Relaxed structures: Ti2MnFePt2Al2

One point defect at a time was put into Ti2MnFePt2Al2: Al-on-Ti antisite; Ti-on-Fe antisite. The perfect cell has 32 atoms. Its lattice was held, and the atoms relaxed.

Ti2MnFePt2Al2 (P-4m2), spin-polarized, relaxed in r2SCAN (doubtful):
{"group": "P-4m2", "cell": {"a": 4.263, "c": 6.036}, "sites": [["Al", "2g", 0, 0.5, 0.7442], ["Fe", "1c", 0.5, 0.5, 0.5], ["Mn", "1a", 0, 0, 0], ["Pt", "1b", 0.5, 0.5, 0], ["Pt", "1d", 0, 0, 0.5], ["Ti", "2g", 0, 0.5, 0.2543]]}

A neutral Al-on-Ti antisite in Ti2MnFePt2Al2 (P-4m2), 32-atom cell, spin-polarized, relaxed in PBEsol:
32
Lattice="0 8.4693 0 -8.4693 0 0 4.2347 4.2347 5.9965" pbc="T T T"
Pt -6.376 2.117 0.02
Pt -2.094 2.117 0.02
Mn -4.235 4.246 0.006
Mn -4.235 8.458 0.006
Ti -4.235 2.117 1.493
Al 0 2.117 1.507
Al -6.352 4.238 1.504
Al -2.118 4.238 1.504
Ti -4.235 6.352 1.497
Ti 0 6.352 1.495
Al -6.352 8.466 1.504
Al -2.118 8.466 1.504
Pt -4.235 4.23 2.996
Pt 0 4.208 2.983
Fe -6.345 6.352 2.992
Fe -2.124 6.352 2.992
Pt -4.235 8.474 2.996
Pt 0 8.496 2.983
Fe -6.345 10.587 3.002
Fe -2.125 10.587 3.002
Ti -2.119 4.236 4.5
Ti 2.119 4.236 4.5
Al -4.235 6.352 4.486
Al 0 6.352 4.493
Ti -2.119 8.467 4.5
Ti 2.119 8.467 4.5
Al -4.235 10.587 4.491
Al 0 10.587 4.493
Mn -4.235 4.232 5.994
Mn -4.235 8.472 5.994
Pt -2.118 10.587 5.993
Pt 2.118 10.587 5.993

A neutral Al-on-Ti antisite in Ti2MnFePt2Al2 (P-4m2), 32-atom cell, spin-polarized, relaxed in r2SCAN (doubtful):
32
Lattice="0 8.5255 0 -8.5255 0 0 4.2628 4.2628 6.0357" pbc="T T T"
Mn 0 0.124 0.043
Mn 0 4.139 0.043
Ti -4.263 2.131 1.473
Al -6.312 4.267 1.535
Al -2.214 4.267 1.535
Ti -4.263 6.394 1.482
Al -6.312 8.521 1.535
Al -2.214 8.521 1.535
Ti 0 6.394 1.55
Al 0 2.131 1.677
Fe -6.394 2.131 3.016
Fe -2.131 2.131 3.016
Pt -4.263 4.242 3.037
Pt 0 4.286 2.986
Fe -6.398 6.394 3.002
Fe -2.127 6.394 3.002
Pt -4.263 8.546 3.037
Pt 0 8.502 2.986
Al -4.263 6.394 4.378
Ti -2.061 4.25 4.496
Ti 2.061 4.25 4.496
Ti -2.061 8.538 4.496
Ti 2.061 8.538 4.496
Al -4.263 10.657 4.486
Al 0 10.657 4.545
Al 0 6.394 4.565
Pt -2.19 6.394 6.03
Pt 2.19 6.394 6.03
Mn 0 8.542 6.033
Pt -2.16 10.657 6.033
Pt 2.16 10.657 6.033
Mn 0 12.772 6.033

A neutral Ti-on-Fe antisite in Ti2MnFePt2Al2 (P-4m2), 32-atom cell, spin-polarized, relaxed in PBEsol (doubtful):
{"group": "I-4m2", "cell": {"a": 8.469, "c": 11.993}, "sites": [["Al", "8i", 0, 0.2415, 0.1218], ["Al", "8i", 0, 0.2521, 0.6266], ["Fe", "2d", 0, 0.5, 0.75], ["Fe", "4e", 0, 0, 0.2495], ["Mn", "8g", 0.2497, 0.2497, 0], ["Pt", "2a", 0, 0, 0], ["Pt", "2b", 0, 0, 0.5], ["Pt", "4f", 0, 0.5, 0.0013], ["Pt", "8h", 0.2493, 0.2507, 0.25], ["Ti", "2c", 0, 0.5, 0.25], ["Ti", "8i", 0, 0.2432, 0.3777], ["Ti", "8i", 0, 0.2519, 0.8742]]}

A neutral Ti-on-Fe antisite in Ti2MnFePt2Al2 (P-4m2), 32-atom cell, spin-polarized, relaxed in r2SCAN (doubtful):
{"group": "I-4m2", "cell": {"a": 8.526, "c": 12.071}, "sites": [["Al", "8i", 0, 0.241, 0.1236], ["Al", "8i", 0, 0.2524, 0.6292], ["Fe", "2d", 0, 0.5, 0.75], ["Fe", "4e", 0, 0, 0.2493], ["Mn", "8g", 0.2495, 0.2495, 0.5], ["Pt", "2a", 0, 0, 0], ["Pt", "2b", 0, 0, 0.5], ["Pt", "4f", 0, 0.5, 0.0027], ["Pt", "8h", 0.2472, 0.2528, 0.25], ["Ti", "2c", 0, 0.5, 0.25], ["Ti", "8i", 0, 0.2426, 0.3756], ["Ti", "8i", 0, 0.252, 0.8713]]}
